Relaxed structures from a DFT study of Pd on Ge's site in GeSi (F-43m); ordered model, neutral

They can include metastable forms, forms that only their symmetry keeps from distorting, and reference structures, such as a clean host or a free molecule. Many lattices were held, and may come from another functional.

A supercell with the defect (31 Ge, 1 Pd and 32 Si atoms), relaxed in r2SCAN:
64
Lattice="0 11.1066 0 -11.1066 0 0 0 0 11.1066" pbc="T T T"
Ge -5.553 -0.001 0
Ge -8.341 2.764 0.003
Ge -5.553 5.552 0
Ge 0 5.552 0
Ge -2.764 8.341 0.003
Pd 0 11.105 0
Si -9.751 1.354 1.356
Si -4.16 1.385 1.386
Si -6.942 4.163 1.391
Si -1.386 4.16 1.386
Si -9.72 6.945 1.386
Si -4.163 6.942 1.391
Si -6.945 9.72 1.386
Si -1.355 9.75 1.356
Ge -8.341 0.002 2.765
Ge -11.104 2.764 2.765
Ge -5.553 2.774 2.775
Ge -8.331 5.552 2.775
Ge -2.774 5.553 2.775
Ge -5.553 8.331 2.775
Ge -0.002 8.341 2.765
Ge -2.764 11.103 2.765
Si -6.942 1.39 4.164
Si -1.386 1.385 4.161
Si -9.715 4.163 4.164
Si -4.164 4.163 4.164
Si -6.942 6.941 4.164
Si -1.391 6.942 4.164
Si -9.72 9.72 4.161
Si -4.163 9.715 4.164
Ge -5.553 -0.001 5.554
Ge 0 -0.001 5.554
Ge -8.331 2.774 5.554
Ge -2.774 2.774 5.554
Ge -5.553 5.552 5.554
Ge 0 5.552 5.554
Ge -8.331 8.331 5.554
Ge -2.774 8.331 5.553
Si -9.72 1.385 6.946
Si -4.163 1.39 6.943
Si -6.942 4.163 6.943
Si -1.391 4.163 6.943
Si -9.715 6.942 6.943
Si -4.164 6.942 6.943
Si -6.942 9.715 6.943
Si -1.386 9.72 6.946
Ge -2.764 0.002 8.342
Ge -5.553 2.774 8.332
Ge -0.002 2.764 8.342
Ge -8.331 5.552 8.332
Ge -2.775 5.552 8.332
Ge -11.104 8.34 8.342
Ge -5.553 8.331 8.332
Ge -8.341 11.104 8.342
Si -6.945 1.385 9.721
Si -9.72 4.16 9.721
Si -4.163 4.163 9.716
Si -6.942 6.942 9.716
Si -1.386 6.945 9.721
Si -4.16 9.72 9.721
Si -1.354 1.354 9.752
Si -9.751 9.75 9.751
Ge -2.765 2.764 11.104
Ge -8.341 8.341 11.105

A supercell with the defect (107 Ge, 1 Pd and 108 Si atoms), relaxed in r2SCAN:
216
Lattice="0 16.6599 0 -16.6599 0 0 0 0 16.6599" pbc="T T T"
Ge -5.534 -0.001 0.002
Ge -13.88 8.331 -0.001
Ge -8.336 8.327 0.004
Ge -2.776 8.331 0
Ge -11.123 11.127 0.006
Ge -5.554 11.104 0.01
Ge 0.001 11.108 0.008
Ge -13.951 13.938 0.011
Ge -8.326 13.888 0.002
Pd -0.201 16.647 0.006
Ge -2.746 13.89 0.053
Si -15.372 1.299 1.269
Si -9.72 1.383 1.383
Si -4.111 1.361 1.378
Si -12.516 4.146 1.374
Si -6.926 4.15 1.384
Si -1.386 4.164 1.376
Si -15.272 6.942 1.384
Si -9.721 6.927 1.384
Si -4.164 6.939 1.386
Si -12.492 9.715 1.391
Si -6.947 9.712 1.39
Si -1.391 9.717 1.393
Si -15.281 12.493 1.409
Si -9.718 12.499 1.39
Si -4.164 12.488 1.4
Si -12.505 15.271 1.389
Si -6.931 15.271 1.389
Si -1.286 15.195 1.487
Ge -0.023 2.73 2.735
Ge -13.946 16.645 2.732
Ge -8.326 -0.002 2.771
Ge -11.122 2.766 2.762
Ge -5.522 2.757 2.759
Ge -13.888 5.543 2.765
Ge -8.326 5.539 2.768
Ge -2.775 5.55 2.772
Ge -11.103 8.321 2.773
Ge -5.559 8.321 2.776
Ge 0.002 8.329 2.775
Ge -13.878 11.102 2.778
Ge -8.333 11.104 2.778
Ge -2.782 11.094 2.789
Ge -11.109 13.883 2.776
Ge -5.553 13.877 2.784
Ge -2.757 16.609 2.785
Ge -0.013 13.786 2.878
Si -12.528 1.378 4.135
Si -15.272 4.135 4.136
Si -6.927 1.381 4.154
Si -1.397 1.368 4.163
Si -9.724 4.154 4.152
Si -4.159 4.157 4.159
Si -12.495 6.932 4.159
Si -6.947 6.932 4.162
Si -1.388 6.938 4.16
Si -15.272 9.714 4.168
Si -9.72 9.713 4.165
Si -4.173 9.706 4.168
Si -1.404 12.43 4.231
Si -12.494 12.493 4.167
Si -6.946 12.491 4.168
Si -15.278 15.249 4.174
Si -9.718 15.27 4.161
Si -4.171 15.259 4.18
Ge -13.889 2.767 5.543
Ge -8.325 2.769 5.536
Ge -11.103 5.547 5.544
Ge -5.553 5.546 5.547
Ge -0.005 5.536 5.535
Ge -13.88 8.324 5.547
Ge -11.121 16.653 5.535
Ge -2.776 2.769 5.551
Ge -8.329 8.326 5.552
Ge -2.777 8.323 5.555
Ge -16.658 11.069 5.59
Ge -11.106 11.104 5.555
Ge -5.555 11.104 5.556
Ge -13.876 13.879 5.562
Ge -8.333 13.882 5.555
Ge -2.784 13.871 5.568
Ge -5.559 16.651 5.56
Ge 0.001 16.652 5.554
Si -15.273 1.383 6.94
Si -9.72 1.386 6.925
Si -4.169 1.383 6.94
Si -12.494 4.161 6.93
Si -6.946 4.161 6.933
Si -1.389 4.159 6.938
Si -15.27 6.934 6.931
Si -9.72 6.939 6.939
Si -4.168 6.936 6.938
Si -12.497 9.716 6.942
Si -6.943 9.716 6.944
Si -15.272 12.49 6.947
Si -9.72 12.494 6.946
Si -12.491 15.269 6.946
Si -6.949 15.269 6.949
Si -1.391 15.267 6.944
Si -1.392 9.7 6.959
Si -4.173 12.49 6.955
Ge -13.879 0.001 8.328
Ge -2.777 0 8.329
Ge -16.657 2.777 8.326
Ge -11.099 2.776 8.316
Ge -5.557 2.775 8.324
Ge -13.878 5.554 8.318
Ge -8.328 5.553 8.326
Ge -2.776 5.554 8.326
Ge -11.106 8.331 8.329
Ge -5.552 8.33 8.33
Ge 0.001 8.329 8.331
Ge -13.88 11.11 8.336
Ge -8.329 11.107 8.333
Ge -2.777 11.104 8.337
Ge -11.101 13.886 8.34
Ge -5.56 13.883 8.338
Ge 0.002 13.884 8.331
Ge -8.337 16.656 8.333
Si -12.484 1.391 9.708
Si -6.94 1.391 9.721
Si -1.388 1.391 9.714
Si -15.267 4.171 9.707
Si -9.717 4.166 9.714
Si -4.171 4.166 9.709
Si -12.495 6.944 9.716
Si -6.942 6.943 9.717
Si -1.39 6.957 9.704
Si -15.27 9.728 9.727
Si -9.72 9.721 9.721
Si -4.168 9.721 9.725
Si -12.495 12.499 9.727
Si -6.946 12.497 9.729
Si -1.388 12.498 9.721
Si -15.272 15.275 9.717
Si -9.719 15.275 9.733
Si -4.166 15.273 9.72
Ge -16.654 0.01 11.103
Ge -11.112 0.005 11.115
Ge -5.54 0.003 11.117
Ge -13.866 2.787 11.085
Ge -8.329 2.778 11.106
Ge -2.775 2.786 11.096
Ge -16.65 5.589 11.071
Ge -11.102 5.558 11.102
Ge -5.553 5.556 11.105
Ge -13.878 8.341 11.108
Ge -8.328 8.334 11.107
Ge -2.775 8.335 11.108
Ge -11.103 11.115 11.113
Ge -5.553 11.113 11.115
Ge -0.004 11.125 11.124
Ge -13.886 13.894 11.115
Ge -8.325 13.891 11.122
Ge -2.777 13.887 11.107
Si -1.396 4.228 12.431
Si -15.257 1.412 12.469
Si -9.716 1.389 12.498
Si -4.143 1.399 12.507
Si -12.489 4.17 12.49
Si -6.94 4.167 12.494
Si -9.717 6.947 12.494
Si -15.268 6.952 12.49
Si -4.171 6.95 12.495
Si -12.494 9.73 12.5
Si -6.946 9.726 12.5
Si -1.388 9.724 12.503
Si -15.271 12.525 12.523
Si -9.723 12.506 12.507
Si -4.159 12.501 12.503
Si -12.51 15.285 12.507
Si -6.926 15.276 12.51
Si -1.388 15.283 12.49
Ge -16.635 2.881 13.775
Ge -13.917 0.014 13.898
Ge -8.326 0.002 13.887
Ge -2.717 0.026 13.911
Ge -11.105 2.779 13.881
Ge -5.548 2.777 13.883
Ge -13.868 5.571 13.875
Ge -8.329 5.554 13.883
Ge -2.774 5.563 13.875
Ge -16.657 8.334 13.884
Ge -11.1 8.343 13.885
Ge -5.556 8.337 13.886
Ge -13.889 11.118 13.893
Ge -8.324 11.123 13.891
Ge -2.774 11.113 13.894
Ge -11.121 13.897 13.893
Ge -5.522 13.901 13.903
Ge -0.021 13.929 13.925
Si -1.205 1.463 15.181
Si -15.259 4.184 15.249
Si -12.502 1.396 15.263
Si -6.931 1.384 15.276
Si -4.138 4.147 15.262
Si -9.716 4.163 15.271
Si -6.938 6.938 15.27
Si -1.387 6.945 15.27
Si -12.486 6.95 15.27
Si -15.273 9.721 15.278
Si -9.721 9.735 15.274
Si -4.167 9.722 15.278
Si -12.53 12.529 15.282
Si -6.926 12.506 15.28
Si -1.393 12.504 15.293
Si -9.72 15.277 15.277
Si -4.111 15.284 15.298
Si -15.366 15.407 15.341
Ge -13.927 2.747 16.649
Ge -2.709 2.738 16.632
Ge -16.654 5.554 16.65
Ge -11.119 0.003 16.656
Ge -8.326 2.773 16.658
Ge -11.116 5.542 16.655
Ge -5.537 5.541 16.656

A supercell with the defect (31 Ge, 1 Pd and 32 Si atoms), relaxed in HSE06 with r2SCAN's correction to the forces for the k-mesh:
64
Lattice="0 11.0927 0 -11.0927 0 0 0 0 11.0927" pbc="T T T"
Ge -0.003 5.543 0.002
Ge -5.549 11.09 0.002
Ge -8.456 2.637 0.066
Si -4.151 1.394 1.368
Si -6.98 4.113 1.381
Si -1.381 4.129 1.374
Si -9.699 6.943 1.368
Si -4.106 6.987 1.362
Si -6.964 9.712 1.374
Si -1.167 9.926 1.381
Si -9.866 1.228 1.682
Ge -2.766 5.546 2.743
Ge -5.547 8.327 2.743
Ge -2.732 0.053 2.763
Ge -5.543 2.774 2.758
Ge -8.319 5.55 2.758
Ge -11.041 8.361 2.763
Ge -0.03 2.823 2.875
Ge -8.27 11.063 2.875
Si -4.17 4.172 4.146
Si -6.921 6.923 4.146
Si -1.387 6.947 4.125
Si -4.146 9.706 4.125
Si -6.908 1.401 4.18
Si -1.417 1.418 4.225
Si -9.692 4.185 4.18
Si -9.675 9.676 4.224
Ge -5.531 0.003 5.526
Ge -8.307 2.785 5.548
Ge -5.55 5.543 5.547
Ge -11.09 5.561 5.526
Ge -2.782 8.311 5.518
Ge -2.816 2.802 5.579
Ge -8.291 8.277 5.579
Ge -0.006 11.087 5.552
Si -9.705 1.388 6.915
Si -4.214 1.397 6.926
Si -1.403 4.186 6.935
Si -9.695 6.878 6.926
Si -4.163 6.93 6.931
Si -6.906 9.689 6.934
Si -1.407 9.685 6.907
Si -6.935 4.157 6.953
Ge -0.004 8.269 8.244
Ge -2.823 11.089 8.244
Ge -0.011 2.759 8.297
Ge -2.785 5.558 8.338
Ge -5.534 8.308 8.338
Ge -8.333 11.082 8.296
Ge -5.582 2.76 8.353
Ge -8.332 5.511 8.353
Si -1.4 1.273 9.615
Si -9.818 9.692 9.612
Si -6.985 1.359 9.735
Si -9.734 4.108 9.735
Si -4.155 4.138 9.71
Si -6.955 6.937 9.71
Si -1.372 6.945 9.703
Si -4.148 9.72 9.703
Pd -10.945 0.145 11.013
Ge -2.722 2.716 11.052
Ge -5.539 5.553 11.087
Ge -8.377 8.371 11.051
Ge -2.633 8.46 11.077

A supercell with the defect (31 Ge, 1 Pd and 32 Si atoms), relaxed in HSE06 with r2SCAN's correction to the forces for the k-mesh:
64
Lattice="0 11.0927 0 -11.0927 0 0 0 0 11.0927" pbc="T T T"
Ge -5.546 0.001 -0.001
Pd 0.001 0.001 -0.001
Ge -2.762 2.763 0
Ge -5.546 5.547 -0.001
Ge 0.001 5.547 -0.001
Ge -8.33 8.331 0
Si -9.735 1.358 1.359
Si -4.158 1.384 1.386
Si -6.935 4.158 1.391
Si -1.386 4.156 1.386
Si -9.709 6.935 1.386
Si -4.159 6.934 1.391
Si -6.936 9.707 1.386
Si -1.359 9.734 1.359
Ge -8.33 0 2.762
Ge -2.762 0.001 2.762
Ge -5.546 2.773 2.771
Ge 0 2.763 2.762
Ge -8.32 5.547 2.771
Ge -2.771 5.547 2.771
Ge -11.092 8.331 2.762
Ge -5.546 8.322 2.771
Si -6.935 1.389 4.159
Si -1.386 1.384 4.158
Si -9.703 4.158 4.159
Si -4.16 4.159 4.16
Si -6.934 6.933 4.16
Si -1.391 6.934 4.159
Si -9.709 9.707 4.158
Si -4.159 9.702 4.159
Ge -5.546 0.001 5.546
Ge 0.001 0.001 5.546
Ge -8.32 2.773 5.546
Ge -2.771 2.773 5.546
Ge -5.546 5.547 5.546
Ge 0.001 5.547 5.546
Ge -8.32 8.322 5.546
Ge -2.771 8.322 5.546
Si -9.709 1.384 6.936
Si -4.159 1.389 6.935
Si -6.934 4.159 6.934
Si -1.391 4.158 6.935
Si -9.703 6.934 6.935
Si -4.16 6.933 6.934
Si -6.935 9.702 6.935
Si -1.386 9.707 6.936
Ge -8.33 0.001 8.33
Ge -2.762 0 8.33
Ge -11.092 2.763 8.33
Ge -5.546 2.773 8.32
Ge -8.32 5.547 8.32
Ge -2.771 5.547 8.32
Ge -5.546 8.322 8.32
Ge 0 8.331 8.33
Si -6.936 1.384 9.709
Si -1.359 1.358 9.735
Si -9.709 4.156 9.709
Si -4.159 4.158 9.703
Si -6.935 6.934 9.703
Si -1.386 6.935 9.709
Si -9.735 9.734 9.735
Si -4.158 9.707 9.709
Ge -8.33 2.763 11.092
Ge -2.762 8.331 11.092

A supercell with the defect (31 Ge, 1 Pd and 32 Si atoms), relaxed in PBEsol with r2SCAN's correction to the forces for the k-mesh:
64
Lattice="0 11.1205 0 -11.1205 0 0 0 0 11.1205" pbc="T T T"
Ge -5.56 0.001 -0.001
Pd 0.001 0.001 -0.001
Ge -8.354 2.766 0.005
Ge -5.56 5.561 -0.001
Ge 0.001 5.561 -0.001
Ge -2.765 8.355 0.005
Si -9.776 1.345 1.346
Si -1.346 9.775 1.346
Si -4.165 1.387 1.388
Si -6.953 4.168 1.393
Si -1.388 4.164 1.388
Si -9.734 6.956 1.388
Si -4.169 6.951 1.393
Si -6.957 9.733 1.388
Ge -8.354 0.006 2.765
Ge -11.114 2.766 2.765
Ge -5.559 2.779 2.777
Ge -8.342 5.561 2.777
Ge -2.777 5.561 2.777
Ge -5.56 8.343 2.777
Ge -0.005 8.355 2.765
Ge -2.765 11.116 2.765
Si -6.953 1.392 4.169
Si -1.388 1.387 4.165
Si -9.728 4.168 4.169
Si -4.17 4.169 4.17
Si -6.952 6.951 4.17
Si -1.393 6.951 4.169
Si -9.734 9.733 4.165
Si -4.169 9.727 4.169
Ge -5.56 0.001 5.56
Ge 0.001 0.001 5.56
Ge -8.342 2.779 5.56
Ge -2.777 2.779 5.559
Ge -5.56 5.561 5.56
Ge 0.001 5.561 5.56
Ge -8.342 8.343 5.559
Ge -2.777 8.343 5.56
Si -9.734 1.387 6.957
Si -4.169 1.392 6.953
Si -6.952 4.169 6.952
Si -1.393 4.168 6.953
Si -9.728 6.951 6.953
Si -4.17 6.951 6.952
Si -6.953 9.727 6.953
Si -1.388 9.733 6.957
Ge -5.56 2.779 8.342
Ge -8.342 5.561 8.342
Ge -2.777 5.561 8.342
Ge -5.559 8.343 8.342
Ge -2.765 0.006 8.354
Ge -0.005 2.766 8.354
Ge -11.114 8.355 8.354
Ge -8.354 11.116 8.354
Si -6.957 1.387 9.734
Si -9.734 4.164 9.734
Si -4.169 4.168 9.728
Si -6.953 6.951 9.728
Si -1.388 6.956 9.734
Si -4.165 9.733 9.734
Si -1.346 1.345 9.776
Si -9.776 9.775 9.776
Ge -2.765 2.766 11.114
Ge -8.354 8.355 11.114
